Relaxed structures: KRuBi2O6

Biaxial strain was applied to KRuBi2O6 in the (0001) plane. Positive strain is tensile. Indices refer to the conventional cell of the ordered crystal (R3). The atoms and the rest of the lattice relaxed, so that the only stress is the imposed one.

KRuBi2O6 (R3), spin-polarized, relaxed in GAM (VASP) (doubtful):
{"group": "R3", "cell": {"a": 5.924, "c": 16.176}, "sites": [["Bi", "3a", 0, 0, 0.2085], ["Bi", "3a", 0, 0, 0.7258], ["K", "3a", 0, 0, 0.9821], ["O", "9b", 0.0263, 0.2977, 0.4616], ["O", "9b", 0.1101, 0.7356, 0.273], ["Ru", "3a", 0, 0, 0.5243]]}

KRuBi2O6 (R3), spin-polarized, relaxed in TM (VASP) (doubtful):
{"group": "R3", "cell": {"a": 5.897, "c": 15.166}, "sites": [["Bi", "3a", 0, 0, 0.2139], ["Bi", "3a", 0, 0, 0.7269], ["K", "3a", 0, 0, 0.9925], ["O", "9b", 0.0593, 0.372, 0.1208], ["O", "9b", 0.0988, 0.7084, 0.2759], ["Ru", "3a", 0, 0, 0.5211]]}

KRuBi2O6 (R3), -1.2% biaxial strain in the (0001) plane, spin-polarized, relaxed in PBEsol (VASP):
{"group": "R3", "cell": {"a": 5.697, "c": 15.883}, "sites": [["Bi", "3a", 0, 0, 0.2722], ["Bi", "3a", 0, 0, 0.7935], ["K", "3a", 0, 0, 0.006], ["O", "9b", 0.0014, 0.2939, 0.5415], ["O", "9b", 0.0474, 0.6166, 0.0618], ["Ru", "3a", 0, 0, 0.4739]]}

KRuBi2O6 (R3), -2.4% biaxial strain in the (0001) plane, spin-polarized, relaxed in PBEsol (VASP):
{"group": "R3", "cell": {"a": 5.628, "c": 16.13}, "sites": [["Bi", "3a", 0, 0, 0.2725], ["Bi", "3a", 0, 0, 0.7947], ["K", "3a", 0, 0, 0.0043], ["O", "9b", 0.0002, 0.2946, 0.5412], ["O", "9b", 0.045, 0.6163, 0.0625], ["Ru", "3a", 0, 0, 0.4731]]}

KRuBi2O6 (R3), -3.6% biaxial strain in the (0001) plane, spin-polarized, relaxed in PBEsol (VASP):
{"group": "R3", "cell": {"a": 5.559, "c": 16.378}, "sites": [["Bi", "3a", 0, 0, 0.2047], ["Bi", "3a", 0, 0, 0.7273], ["K", "3a", 0, 0, 0.9988], ["O", "9b", 0.0378, 0.3702, 0.1255], ["O", "9b", 0.0911, 0.7139, 0.2699], ["Ru", "3a", 0, 0, 0.5273]]}

KRuBi2O6 (R3), -3.6% biaxial strain in the (0001) plane, spin-polarized, relaxed in GAM (VASP) (doubtful):
{"group": "R3", "cell": {"a": 5.729, "c": 17.665}, "sites": [["Bi", "3a", 0, 0, 0.2611], ["Bi", "3a", 0, 0, 0.8031], ["K", "3a", 0, 0, 0.0178], ["O", "9b", 0.0323, 0.5928, 0.0682], ["O", "9b", 0.0604, 0.3535, 0.2009], ["Ru", "3a", 0, 0, 0.4665]]}

KRuBi2O6 (R3), -3.6% biaxial strain in the (0001) plane, other dimensions held, spin-polarized, relaxed in PBEsol (VASP):
{"group": "R3", "cell": {"a": 5.559, "c": 15.642}, "sites": [["Bi", "3a", 0, 0, 0.2078], ["Bi", "3a", 0, 0, 0.7271], ["K", "3a", 0, 0, 0.9995], ["O", "9b", 0.0454, 0.3649, 0.1226], ["O", "9b", 0.088, 0.7066, 0.2723], ["Ru", "3a", 0, 0, 0.5252]]}
